Relaxed structures: Pt5Au4

In Pt5Au4, a fraction x of the Pt atoms was replaced by Rh. Every composition used one cell of 9 atoms with 5 of these sites, and the atoms and the lattice relaxed.

Pt5Au4 (I4/mmm), relaxed in BEEF-vdW (VASP):
{"group": "I4/mmm", "cell": {"a": 8.721, "c": 4.032}, "sites": [["Au", "8i", 0, 0.3299, 0], ["Pt", "2a", 0, 0, 0], ["Pt", "8h", 0.1651, 0.1651, 0.5]]}

Pt5Au4 (I4/mmm), relaxed in HSE06 (our DFT code):
{"group": "I4/mmm", "cell": {"a": 8.599, "c": 3.929}, "sites": [["Au", "8i", 0, 0.3303, 0], ["Pt", "2a", 0, 0, 0], ["Pt", "8h", 0.1654, 0.1654, 0.5]]}

RhPt4Au4 (I4/mmm), relaxed in PBEsol (our DFT code):
{"group": "I4/mmm", "cell": {"a": 8.415, "c": 3.99}, "sites": [["Au", "8i", 0, 0.3294, 0], ["Pt", "8h", 0.1636, 0.1636, 0.5], ["Rh", "2a", 0, 0, 0]]}

RhPt4Au4 (I4/mmm), relaxed in BEEF-vdW (VASP):
{"group": "I4/mmm", "cell": {"a": 8.646, "c": 4.062}, "sites": [["Au", "8i", 0, 0.3289, 0], ["Pt", "8h", 0.1632, 0.1632, 0.5], ["Rh", "2a", 0, 0, 0]]}

RhPt4Au4 (I4/mmm), relaxed in HSE06 (our DFT code):
{"group": "I4/mmm", "cell": {"a": 8.542, "c": 3.942}, "sites": [["Au", "8i", 0, 0.3295, 0], ["Pt", "8h", 0.1634, 0.1634, 0.5], ["Rh", "2a", 0, 0, 0]]}

Pt2Rh3Au4 (Fmm2), spin-polarized, relaxed in PBEsol (our DFT code):
{"group": "Fmm2", "cell": {"a": 3.946, "b": 11.849, "c": 11.864}, "sites": [["Au", "8c", 0, 0.1645, 0.836], ["Au", "8c", 0, 0.1651, 0.1639], ["Pt", "4a", 0, 0, 0.6643], ["Pt", "4a", 0, 0, 0.9989], ["Rh", "4a", 0, 0, 0.3405], ["Rh", "8c", 0, 0.1644, 0.4983]]}

Pt2Rh3Au4 (Fmm2), spin-polarized, relaxed in BEEF-vdW (VASP):
{"group": "Fmm2", "cell": {"a": 4.03, "b": 12.157, "c": 12.195}, "sites": [["Au", "8c", 0, 0.1641, 0.8362], ["Au", "8c", 0, 0.1646, 0.1635], ["Pt", "4a", 0, 0, 0.6639], ["Pt", "4a", 0, 0, 0.9988], ["Rh", "4a", 0, 0, 0.3414], ["Rh", "8c", 0, 0.1643, 0.4983]]}

Pt2Rh3Au4 (Fmm2), spin-polarized, relaxed in HSE06 (our DFT code) (doubtful):
{"group": "Fmm2", "cell": {"a": 3.977, "b": 11.945, "c": 12.027}, "sites": [["Au", "8c", 0, 0.1639, 0.1632], ["Au", "8c", 0, 0.1642, 0.8366], ["Pt", "4a", 0, 0, 0.6639], ["Pt", "4a", 0, 0, 0.9978], ["Rh", "4a", 0, 0, 0.3398], ["Rh", "8c", 0, 0.164, 0.4995]]}

PtRh4Au4 (I4/mmm), spin-polarized, relaxed in PBEsol (our DFT code):
{"group": "I4/mmm", "cell": {"a": 8.349, "c": 3.939}, "sites": [["Au", "8i", 0, 0.3281, 0], ["Pt", "2a", 0, 0, 0], ["Rh", "8h", 0.1622, 0.1622, 0.5]]}

PtRh4Au4 (I4/mmm), spin-polarized, relaxed in BEEF-vdW (VASP):
{"group": "I4/mmm", "cell": {"a": 8.576, "c": 4.024}, "sites": [["Au", "8i", 0, 0.3273, 0], ["Pt", "2a", 0, 0, 0], ["Rh", "8h", 0.162, 0.162, 0.5]]}

PtRh4Au4 (I4/mmm), spin-polarized, relaxed in HSE06 (our DFT code) (doubtful):
{"group": "I4/mmm", "cell": {"a": 8.425, "c": 3.99}, "sites": [["Au", "8i", 0, 0.3261, 0], ["Pt", "2a", 0, 0, 0], ["Rh", "8h", 0.1634, 0.1634, 0.5]]}

Rh5Au4 (I4/mmm), relaxed in r2SCAN (our DFT code):
{"group": "I4/mmm", "cell": {"a": 8.364, "c": 3.976}, "sites": [["Au", "8i", 0, 0.3275, 0], ["Rh", "2a", 0, 0, 0], ["Rh", "8h", 0.1577, 0.1577, 0.5]]}

Rh5Au4 (I4/mmm), relaxed in PBEsol (our DFT code):
{"group": "I4/mmm", "cell": {"a": 8.299, "c": 3.943}, "sites": [["Au", "8i", 0, 0.3274, 0], ["Rh", "2a", 0, 0, 0], ["Rh", "8h", 0.1593, 0.1593, 0.5]]}

Rh5Au4 (I4/mmm), relaxed in BEEF-vdW (VASP):
{"group": "I4/mmm", "cell": {"a": 8.498, "c": 4.043}, "sites": [["Au", "8i", 0, 0.3272, 0], ["Rh", "2a", 0, 0, 0], ["Rh", "8h", 0.158, 0.158, 0.5]]}

Rh5Au4 (I4/mmm), relaxed in HSE06 (our DFT code):
{"group": "I4/mmm", "cell": {"a": 8.38, "c": 3.945}, "sites": [["Au", "8i", 0, 0.3287, 0], ["Rh", "2a", 0, 0, 0], ["Rh", "8h", 0.1549, 0.1549, 0.5]]}
